Computed properties of KLiNb2Se6 (R32)

This crystal was built from KLiNb2O6 (R32; itself made from LiNbO3 by substitution) by replacing O by Se.

How was it computed?
PBEsol: plane-wave DFT (VASP), gave the structure
MACE-MPA-0: machine-learned potential, relaxed for itself

Computing times, on virtual CPUs of a shared server
Method | k-points | One run
PBEsol (VASP) | 4×4×4 | 2 min on 1 CPU
TPSS (VASP) | 4×4×4 | 4.9 min on 1 CPU
MACE-MPA-0 | n/a | under 1 s on 1 CPU
One run is the wall time to compute the 10-atom cell from scratch, at fixed geometry with those k-points, plus any analysis of its bands, orbitals and charges, which differs between methods.

A machine-learned potential finds that this structure, once disturbed, distorts and gains at least 93 meV per atom.

Where are the atoms?
The crystal is trigonal (R32). Its primitive cell in POSCAR format:
KLiNb2Se6
1.0
3.4671 2.0017 5.6699
-3.4671 2.0017 5.6699
0 -4.0035 5.6699
Li Se K Nb
1 6 1 2
Direct
0 0 0
0.9449 0.0551 0.5
0.0551 0.5 0.9449
0.6297 0.3703 0
0 0.6297 0.3703
0.3703 0 0.6297
0.5 0.9449 0.0551
0.5 0.5 0.5
0.2511 0.2511 0.2511
0.7489 0.7489 0.7489

K has 3 Se at 3.08 Å; Li has 3 Se at 2.57 Å; Nb has 6 Se at 2.49 to 2.60 Å.

What does the calculation predict?
Property | Method and value
Formation energy (eV/atom) | PBEsol gives −0.727, MACE-MPA-0 gives −0.720
Volume per atom (Å³) | PBEsol gives 23.61, MACE-MPA-0 gives 25.09

It has no band gap in PBEsol.

What is known of its stability?
At 0 K, MACE-MPA-0 finds it unstable, with imaginary vibration at the zone centre (down to 74i cm⁻¹).